Relaxed structures: GaAlBi2

A uniaxial stress strained GaAlBi2 along [0001]. Positive strain is tensile. The atoms and the rest of the lattice relaxed, so that the only stress is the imposed one.

GaAlBi2 (P3m1), -0.8% uniaxial strain along [0001], relaxed in PBEsol:
{"group": "P3m1", "cell": {"a": 4.48, "c": 7.298}, "sites": [["Al", "1a", 0, 0, 0.4988], ["Bi", "1a", 0, 0, 0.8762], ["Bi", "1c", "2/3", "1/3", 0.375], ["Ga", "1c", "2/3", "1/3", 0.0001]]}

GaAlBi2 (P3m1), -1.6% uniaxial strain along [0001], relaxed in PBEsol:
{"group": "P3m1", "cell": {"a": 4.488, "c": 7.239}, "sites": [["Al", "1a", 0, 0, 0.4979], ["Bi", "1a", 0, 0, 0.8769], ["Bi", "1c", "2/3", "1/3", 0.3759], ["Ga", "1c", "2/3", "1/3", 0.9993]]}

GaAlBi2 (P3m1), -2.4% uniaxial strain along [0001], relaxed in PBEsol:
{"group": "P3m1", "cell": {"a": 4.497, "c": 7.181}, "sites": [["Al", "1a", 0, 0, 0.4969], ["Bi", "1a", 0, 0, 0.8777], ["Bi", "1c", "2/3", "1/3", 0.3769], ["Ga", "1c", "2/3", "1/3", 0.9984]]}

GaAlBi2 (P3m1), -2.4% uniaxial strain along [0001], other dimensions held, relaxed in PBEsol:
{"group": "P3m1", "cell": {"a": 4.472, "c": 7.181}, "sites": [["Al", "1a", 0, 0, 0.4974], ["Bi", "1a", 0, 0, 0.8773], ["Bi", "1c", "2/3", "1/3", 0.3764], ["Ga", "1c", "2/3", "1/3", 0.9989]]}
